Relaxed structures: C4H6O2S2

In C4H6O2S2, every S atom was replaced by Se or Te. Each began in the structure of C4H6O2S2, and the atoms and the lattice relaxed within its symmetry.

C4H6O2S2 (P-1), relaxed in r2SCAN+D4 (our DFT code):
{"group": "P-1", "cell": {"a": 5.216, "b": 5.726, "c": 10.526, "alpha": 94.77, "beta": 90.11, "gamma": 108.83}, "sites": [["C", "2i", 0.3442, 0.7443, 0.6547], ["C", "2i", 0.3691, 0.8776, 0.2156], ["C", "2i", 0.3971, 0.8816, 0.7881], ["C", "2i", 0.4483, 0.7182, 0.8839], ["H", "2i", 0.1978, 0.5588, 0.6533], ["H", "2i", 0.2127, 0.9225, 0.8163], ["H", "2i", 0.2586, 0.8218, 0.1246], ["H", "2i", 0.2766, 0.8505, 0.5885], ["H", "2i", 0.2866, 0.4073, 0.9544], ["H", "2i", 0.4417, 0.7306, 0.2435], ["O", "2i", 0.2439, 0.5133, 0.8907], ["O", "2i", 0.3424, 0.2271, 0.0504], ["S", "2i", 0.1306, 0.9138, 0.3383], ["S", "2i", 0.3354, 0.2855, 0.3957]]}

C4H6O2Se2 (P-1), relaxed in HSE06+D3 (VASP):
{"group": "P-1", "cell": {"a": 5.624, "b": 5.903, "c": 10.643, "alpha": 92.84, "beta": 91.81, "gamma": 110.07}, "sites": [["C", "2i", 0.3467, 0.8744, 0.2078], ["C", "2i", 0.3645, 0.7677, 0.6591], ["C", "2i", 0.4296, 0.8914, 0.7908], ["C", "2i", 0.4655, 0.7216, 0.885], ["H", "2i", 0.21, 0.5946, 0.6568], ["H", "2i", 0.2514, 0.8234, 0.1149], ["H", "2i", 0.2633, 0.9347, 0.8198], ["H", "2i", 0.3032, 0.4077, 0.9477], ["H", "2i", 0.3177, 0.8839, 0.5936], ["H", "2i", 0.4065, 0.7296, 0.2403], ["O", "2i", 0.2728, 0.5189, 0.8847], ["O", "2i", 0.3461, 0.2279, 0.0429], ["Se", "2i", 0.0904, 0.8999, 0.3244], ["Se", "2i", 0.3372, 0.2969, 0.3982]]}

C4H6O2Se2 (P-1), relaxed in rVV10 (our DFT code):
{"group": "P-1", "cell": {"a": 5.524, "b": 5.803, "c": 10.621, "alpha": 93.98, "beta": 91.02, "gamma": 109.74}, "sites": [["C", "2i", 0.3448, 0.8577, 0.2069], ["C", "2i", 0.3602, 0.7712, 0.6589], ["C", "2i", 0.4279, 0.9022, 0.7918], ["C", "2i", 0.4656, 0.7307, 0.8861], ["H", "2i", 0.1999, 0.5967, 0.6569], ["H", "2i", 0.2443, 0.8041, 0.1143], ["H", "2i", 0.2566, 0.9476, 0.821], ["H", "2i", 0.295, 0.4139, 0.9516], ["H", "2i", 0.3167, 0.8897, 0.5924], ["H", "2i", 0.4069, 0.71, 0.2386], ["O", "2i", 0.2613, 0.5277, 0.8895], ["O", "2i", 0.3366, 0.2222, 0.0455], ["Se", "2i", 0.0784, 0.8827, 0.3296], ["Se", "2i", 0.3337, 0.3059, 0.4023]]}

C4H6O2Se2 (P-1), relaxed in r2SCAN+D3(BJ) (our DFT code):
{"group": "P-1", "cell": {"a": 5.518, "b": 5.831, "c": 10.536, "alpha": 93.93, "beta": 91.1, "gamma": 109.42}, "sites": [["C", "2i", 0.3491, 0.868, 0.2063], ["C", "2i", 0.3612, 0.7678, 0.6582], ["C", "2i", 0.4262, 0.895, 0.7918], ["C", "2i", 0.4655, 0.7244, 0.8853], ["H", "2i", 0.2043, 0.5946, 0.6554], ["H", "2i", 0.251, 0.8162, 0.113], ["H", "2i", 0.2555, 0.9385, 0.8216], ["H", "2i", 0.3017, 0.4109, 0.9487], ["H", "2i", 0.3165, 0.8856, 0.5923], ["H", "2i", 0.4122, 0.7223, 0.2377], ["O", "2i", 0.2684, 0.5217, 0.8857], ["O", "2i", 0.3414, 0.2268, 0.044], ["Se", "2i", 0.0873, 0.8941, 0.3279], ["Se", "2i", 0.3335, 0.3028, 0.4008]]}

C4H6O2Se2 (P-1), relaxed in r2SCAN+D4 (our DFT code):
{"group": "P-1", "cell": {"a": 5.544, "b": 5.863, "c": 10.55, "alpha": 93.77, "beta": 91.39, "gamma": 109.55}, "sites": [["C", "2i", 0.3469, 0.8704, 0.2061], ["C", "2i", 0.3629, 0.7678, 0.6581], ["C", "2i", 0.4284, 0.894, 0.7916], ["C", "2i", 0.4664, 0.7238, 0.8853], ["H", "2i", 0.2062, 0.5954, 0.6552], ["H", "2i", 0.2491, 0.8196, 0.1128], ["H", "2i", 0.2589, 0.9377, 0.821], ["H", "2i", 0.3031, 0.4109, 0.9476], ["H", "2i", 0.3184, 0.8853, 0.5922], ["H", "2i", 0.4089, 0.7249, 0.2375], ["O", "2i", 0.2704, 0.5213, 0.8845], ["O", "2i", 0.3424, 0.2272, 0.043], ["Se", "2i", 0.0868, 0.8962, 0.3271], ["Se", "2i", 0.3336, 0.3025, 0.4002]]}

C4H6O2Te2 (P-1), unstable to distortion according to a learned potential, relaxed in rVV10 (our DFT code):
{"group": "P-1", "cell": {"a": 5.865, "b": 6.103, "c": 10.791, "alpha": 91.75, "beta": 92.74, "gamma": 108.61}, "sites": [["C", "2i", 0.3437, 0.8635, 0.1913], ["C", "2i", 0.3822, 0.7964, 0.6678], ["C", "2i", 0.4468, 0.9091, 0.7995], ["C", "2i", 0.477, 0.7349, 0.891], ["H", "2i", 0.2238, 0.6403, 0.6641], ["H", "2i", 0.2547, 0.8272, 0.0981], ["H", "2i", 0.2844, 0.9511, 0.8264], ["H", "2i", 0.3082, 0.4311, 0.9515], ["H", "2i", 0.3522, 0.9188, 0.6017], ["H", "2i", 0.4059, 0.7195, 0.2187], ["O", "2i", 0.2812, 0.5491, 0.892], ["O", "2i", 0.3382, 0.2354, 0.0409], ["Te", "2i", 0.0526, 0.8492, 0.3185], ["Te", "2i", 0.3161, 0.3105, 0.3987]]}

C4H6O2Te2 (P-1), unstable to distortion according to a learned potential, relaxed in r2SCAN+D4 (our DFT code):
{"group": "P-1", "cell": {"a": 5.957, "b": 6.117, "c": 10.742, "alpha": 91.96, "beta": 92.53, "gamma": 107.88}, "sites": [["C", "2i", 0.349, 0.877, 0.1931], ["C", "2i", 0.3848, 0.7889, 0.6665], ["C", "2i", 0.4477, 0.8995, 0.7981], ["C", "2i", 0.4782, 0.7273, 0.8893], ["H", "2i", 0.2315, 0.6354, 0.6631], ["H", "2i", 0.2659, 0.8406, 0.0994], ["H", "2i", 0.2895, 0.9422, 0.8261], ["H", "2i", 0.3213, 0.4259, 0.9463], ["H", "2i", 0.354, 0.9106, 0.6013], ["H", "2i", 0.4101, 0.735, 0.2217], ["O", "2i", 0.2957, 0.5398, 0.8853], ["O", "2i", 0.348, 0.2382, 0.038], ["Te", "2i", 0.066, 0.8714, 0.3171], ["Te", "2i", 0.3217, 0.3168, 0.3989]]}

C4H6O2Se2 (P-1), held on the lattice of C4H6O2S2, relaxed in HSE06+D3 (VASP):
{"group": "P-1", "cell": {"a": 5.281, "b": 5.731, "c": 10.644, "alpha": 93.74, "beta": 90.38, "gamma": 109.08}, "sites": [["C", "2i", 0.3469, 0.7651, 0.6623], ["C", "2i", 0.3605, 0.8637, 0.2068], ["C", "2i", 0.4106, 0.8941, 0.7938], ["C", "2i", 0.4574, 0.7237, 0.8862], ["H", "2i", 0.1878, 0.5871, 0.6607], ["H", "2i", 0.2298, 0.9343, 0.8244], ["H", "2i", 0.2545, 0.8112, 0.1162], ["H", "2i", 0.286, 0.411, 0.9572], ["H", "2i", 0.2937, 0.8826, 0.5979], ["H", "2i", 0.4327, 0.7168, 0.2349], ["O", "2i", 0.2505, 0.5238, 0.895], ["O", "2i", 0.3334, 0.2295, 0.0509], ["Se", "2i", 0.0938, 0.8818, 0.3316], ["Se", "2i", 0.3328, 0.2952, 0.3998]]}

C4H6O2Se2 (P-1), held on the lattice of C4H6O2S2, relaxed in rVV10 (our DFT code):
{"group": "P-1", "cell": {"a": 5.212, "b": 5.676, "c": 10.57, "alpha": 85.22, "beta": 89.64, "gamma": 70.6}, "sites": [["C", "2i", 0.3408, 0.2315, 0.6619], ["C", "2i", 0.3609, 0.1515, 0.2052], ["C", "2i", 0.4066, 0.0968, 0.7955], ["C", "2i", 0.4568, 0.2683, 0.8876], ["H", "2i", 0.1736, 0.4102, 0.66], ["H", "2i", 0.2211, 0.0575, 0.8273], ["H", "2i", 0.2511, 0.2087, 0.1142], ["H", "2i", 0.2798, 0.5861, 0.96], ["H", "2i", 0.2942, 0.1116, 0.596], ["H", "2i", 0.4351, 0.2988, 0.2338], ["O", "2i", 0.2406, 0.4709, 0.8988], ["O", "2i", 0.3255, 0.778, 0.0524], ["Se", "2i", 0.0821, 0.1334, 0.3342], ["Se", "2i", 0.3322, 0.6955, 0.403]]}

C4H6O2Se2 (P-1), held on the lattice of C4H6O2S2, relaxed in r2SCAN+D3(BJ) (our DFT code):
{"group": "P-1", "cell": {"a": 5.2, "b": 5.67, "c": 10.519, "alpha": 85.36, "beta": 89.71, "gamma": 71.25}, "sites": [["C", "2i", 0.3405, 0.2361, 0.6614], ["C", "2i", 0.3677, 0.1425, 0.2059], ["C", "2i", 0.4032, 0.1032, 0.7949], ["C", "2i", 0.4546, 0.2737, 0.887], ["H", "2i", 0.1789, 0.4146, 0.6596], ["H", "2i", 0.2181, 0.0644, 0.8264], ["H", "2i", 0.2601, 0.198, 0.1147], ["H", "2i", 0.2843, 0.5874, 0.9585], ["H", "2i", 0.2899, 0.1176, 0.5961], ["H", "2i", 0.4436, 0.2885, 0.2343], ["O", "2i", 0.2444, 0.4748, 0.8966], ["O", "2i", 0.3314, 0.7732, 0.0519], ["Se", "2i", 0.0938, 0.1229, 0.3336], ["Se", "2i", 0.3325, 0.6983, 0.4019]]}

C4H6O2Se2 (P-1), held on the lattice of C4H6O2S2, relaxed in r2SCAN+D4 (our DFT code):
{"group": "P-1", "cell": {"a": 5.222, "b": 5.719, "c": 10.526, "alpha": 94.69, "beta": 90.06, "gamma": 108.88}, "sites": [["C", "2i", 0.3415, 0.7606, 0.661], ["C", "2i", 0.3669, 0.8626, 0.2057], ["C", "2i", 0.4048, 0.8931, 0.7944], ["C", "2i", 0.4555, 0.7243, 0.8868], ["H", "2i", 0.181, 0.5829, 0.659], ["H", "2i", 0.2205, 0.9316, 0.8255], ["H", "2i", 0.2597, 0.8072, 0.1141], ["H", "2i", 0.2858, 0.4122, 0.9572], ["H", "2i", 0.29, 0.8772, 0.5955], ["H", "2i", 0.4426, 0.718, 0.2342], ["O", "2i", 0.2464, 0.5238, 0.8952], ["O", "2i", 0.332, 0.228, 0.0507], ["Se", "2i", 0.0939, 0.8814, 0.3327], ["Se", "2i", 0.3324, 0.3032, 0.4015]]}
